Magnetic moments of CrRe7Ge14 (Cm)

The starting structure is that of Re4Si7 (Cm), with the Re on one of its sites replaced by Cr, and Si replaced by Ge.

Method
VASP relaxed the atoms and the lattice in PBE, with PBE PAW potentials (Cr_pv, Ge_d, Re), a 520 eV cutoff, Gaussian smearing of 0.1 eV and 8×3×8 k-points along the computed cell's own vectors. The spins are collinear and spin–orbit coupling is left out, so no moment has an orbital part. An atom's moment is the part within a sphere round it, so the atoms' moments needn't add up to the cell's. In a test, such moments on V to Ni lay typically 0.2 to 0.4 μB from measured ordered moments.

Computing times, on virtual CPUs of a shared Intel Xeon server
Method | k-points | Work | Runs | Total CPU time
PBE (VASP) | 8×3×8 | 1 cell of 22 atoms, relaxed | 3 | 9.5 h
A total includes any relaxation, mostly from another method's geometry, and further runs for band edges, spin states, other properties or references, whose cells and meshes can differ.

The PBE formation energy is against the pure elements, each relaxed by the same method, and has no fitted corrections. In a test on known compounds, such values lay typically 0.05 eV per atom from measured enthalpies, and over 0.18 in one case of ten.

Structure
The crystal is monoclinic, Cm (No. 8), with a = 24.179 Å, b = 3.279 Å, c = 8.627 Å, β = 93.0°. These and the sites are of the conventional cell, and the computed one has 22 atoms.

Element | Site | Position | Spin moment in PBE (μB)
Cr | 2a | 0.7678, 0, 0.9709 | 1.12
Ge | 2a | 0.1784, 0, 0.8819 | −0.04
Ge | 2a | 0.3167, 0, 0.8099 | −0.03
Ge | 2a | 0.4433, 0, 0.6610 | 0.00
Ge | 2a | 0.5700, 0, 0.5282 | 0.00
Ge | 2a | 0.6921, 0, 0.3895 | 0.00
Ge | 2a | 0.8255, 0, 0.2385 | −0.02
Ge | 2a | 0.9945, 0, 0.0037 | 0.00
Ge | 2a | 0.1046, 0, 0.2840 | 0.00
Ge | 2a | 0.2365, 0, 0.1717 | −0.02
Ge | 2a | 0.7331, 0, 0.6842 | −0.02
Ge | 2a | 0.8544, 0, 0.5639 | 0.00
Ge | 2a | 0.9801, 0, 0.4173 | 0.00
Ge | 2a | 0.5765, 0, 0.9013 | 0.00
Ge | 2a | 0.4099, 0, 0.0832 | 0.00
Re | 2a | 0.1509, 0, 0.5833 | −0.02
Re | 2a | 0.2747, 0, 0.4761 | −0.02
Re | 2a | 0.3979, 0, 0.3685 | −0.02
Re | 2a | 0.5236, 0, 0.2235 | 0.00
Re | 2a | 0.6541, 0, 0.1016 | 0.06
Re | 2a | 0.8987, 0, 0.8536 | −0.02
Re | 2a | 0.0246, 0, 0.7174 | 0.00

Results
Net spin moment of the 22-atom cell: PBE gives 0.97 μB
Formation energy: PBE gives 0.029 eV/atom
Volume: PBE gives 15.52 Å³ per atom

In PBE the state given has parallel spins, and no gap or one of under 0.1 eV. Its spins started with sizes of 3 μB on Cr. The crystal was relaxed from a start with parallel spins. No other order was tried, so the true one is left open. The relaxation kept the symmetry of the atoms and their starting spins. Any distortions of under 0.02 Å were then averaged out.

As the formation energy is positive, the crystal is unstable against its elements in this method.